Relaxed structures: CsMnBr3

One point defect at a time was put into CsMnBr3: Mn vacancy; Br vacancy; Cs vacancy. The perfect cell has 30 atoms. Its lattice was held, and the atoms relaxed.

A neutral Mn vacancy in CsMnBr3 (P63/mmc), 30-atom cell, spin-polarized, not the ground state, relaxed in r2SCAN:
{"group": "P-1", "cell": {"a": 10.079, "b": 10.079, "c": 10.079, "alpha": 82.66, "beta": 82.66, "gamma": 82.66}, "sites": [["Br", "2i", 0.0711, 0.9145, 0.7521], ["Br", "2i", 0.0766, 0.2452, 0.9253], ["Br", "2i", 0.1087, 0.4076, 0.254], ["Br", "2i", 0.2344, 0.4109, 0.5851], ["Br", "2i", 0.2416, 0.9196, 0.085], ["Br", "2i", 0.2586, 0.1043, 0.408], ["Br", "2i", 0.405, 0.5565, 0.2516], ["Br", "2i", 0.4122, 0.2416, 0.0714], ["Br", "2i", 0.4406, 0.7512, 0.5957], ["Cs", "2i", 0.0854, 0.7397, 0.418], ["Cs", "2i", 0.262, 0.5809, 0.9086], ["Cs", "2i", 0.4122, 0.0879, 0.75], ["Mn", "1a", 0, 0, 0], ["Mn", "2i", 0.1774, 0.1668, 0.1582], ["Mn", "2i", 0.3331, 0.3414, 0.3537]]}

A neutral Mn vacancy in CsMnBr3 (P63/mmc), 30-atom cell, spin-polarized, not the ground state, relaxed in PBEsol:
{"group": "P-1", "cell": {"a": 9.89, "b": 9.89, "c": 9.89, "alpha": 82.66, "beta": 82.66, "gamma": 82.66}, "sites": [["Br", "2i", 0.07, 0.9165, 0.7543], ["Br", "2i", 0.0781, 0.2437, 0.9232], ["Br", "2i", 0.1006, 0.4058, 0.248], ["Br", "2i", 0.2342, 0.4074, 0.5796], ["Br", "2i", 0.2426, 0.9194, 0.0812], ["Br", "2i", 0.2538, 0.0964, 0.4073], ["Br", "2i", 0.4042, 0.5591, 0.2428], ["Br", "2i", 0.409, 0.2385, 0.0743], ["Br", "2i", 0.4355, 0.7587, 0.6002], ["Cs", "2i", 0.0891, 0.7366, 0.4181], ["Cs", "2i", 0.2606, 0.5787, 0.9065], ["Cs", "2i", 0.4161, 0.0922, 0.7439], ["Mn", "1a", 0, 0, 0], ["Mn", "2i", 0.1747, 0.1657, 0.1613], ["Mn", "2i", 0.3345, 0.3386, 0.3473]]}

A neutral Br vacancy in CsMnBr3 (P63/mmc), 30-atom cell, spin-polarized, not the ground state, relaxed in r2SCAN:
{"group": "C2", "cell": {"a": 15.138, "b": 13.312, "c": 10.079, "beta": 99.8}, "sites": [["Br", "2b", 0, 0.2458, 0.5], ["Br", "4c", 0.0776, 0.6435, 0.1559], ["Br", "4c", 0.0814, 0.0033, 0.6605], ["Br", "4c", 0.0851, 0.1695, 0.17], ["Br", "4c", 0.0857, 0.5007, 0.6793], ["Br", "4c", 0.1627, 0.9204, 0.3261], ["Br", "4c", 0.1709, 0.7545, 0.83], ["Br", "4c", 0.2433, 0.5019, 0.9947], ["Br", "4c", 0.2489, 0.1608, 0.4946], ["Cs", "2a", 0, 0.9227, 0], ["Cs", "2b", 0, 0.7519, 0.5], ["Cs", "4c", 0.1714, 0.4129, 0.351], ["Cs", "4c", 0.1727, 0.2441, 0.823], ["Mn", "4c", 0.082, 0.0839, 0.4146], ["Mn", "4c", 0.0947, 0.6001, 0.9058], ["Mn", "4c", 0.2456, 0.0834, 0.2498]]}

A neutral Br vacancy in CsMnBr3 (P63/mmc), 30-atom cell, spin-polarized, not the ground state, relaxed in PBEsol:
{"group": "C2", "cell": {"a": 14.854, "b": 13.062, "c": 9.89, "beta": 99.8}, "sites": [["Br", "2b", 0, 0.2471, 0.5], ["Br", "4c", 0.0777, 0.6433, 0.1567], ["Br", "4c", 0.082, 0.0025, 0.6616], ["Br", "4c", 0.0843, 0.1699, 0.1691], ["Br", "4c", 0.0859, 0.5005, 0.6782], ["Br", "4c", 0.1626, 0.9191, 0.3266], ["Br", "4c", 0.1718, 0.756, 0.8299], ["Br", "4c", 0.2446, 0.5013, 0.9955], ["Br", "4c", 0.2493, 0.1615, 0.496], ["Cs", "2a", 0, 0.9224, 0], ["Cs", "2b", 0, 0.7518, 0.5], ["Cs", "4c", 0.1713, 0.4132, 0.3501], ["Cs", "4c", 0.1723, 0.2437, 0.823], ["Mn", "4c", 0.0818, 0.0839, 0.415], ["Mn", "4c", 0.096, 0.6005, 0.9058], ["Mn", "4c", 0.2446, 0.0832, 0.2505]]}

A neutral Cs vacancy in CsMnBr3 (P63/mmc), 30-atom cell, spin-polarized, not the ground state, relaxed in r2SCAN:
{"group": "R32", "cell": {"a": 13.312, "c": 19.563}, "sites": [["Br", "9d", 0, 0.5046, 0], ["Br", "9e", 0, 0.827, 0.5], ["Br", "18f", 0.0014, 0.8249, 0.1683], ["Br", "18f", 0.0031, 0.5108, 0.3326], ["Cs", "6c", 0, 0, 0.3326], ["Cs", "9e", 0, 0.3367, 0.5], ["Mn", "18f", 0.0001, 0.667, 0.917]]}

A neutral Cs vacancy in CsMnBr3 (P63/mmc), 30-atom cell, spin-polarized, not the ground state, relaxed in PBEsol:
{"group": "R32", "cell": {"a": 13.062, "c": 19.195}, "sites": [["Br", "9d", 0, 0.5035, 0], ["Br", "9e", 0, 0.828, 0.5], ["Br", "18f", 0.0015, 0.826, 0.1679], ["Br", "18f", 0.0034, 0.5099, 0.3327], ["Cs", "6c", 0, 0, 0.3327], ["Cs", "9e", 0, 0.3367, 0.5], ["Mn", "18f", 0.0001, 0.6665, 0.4163]]}
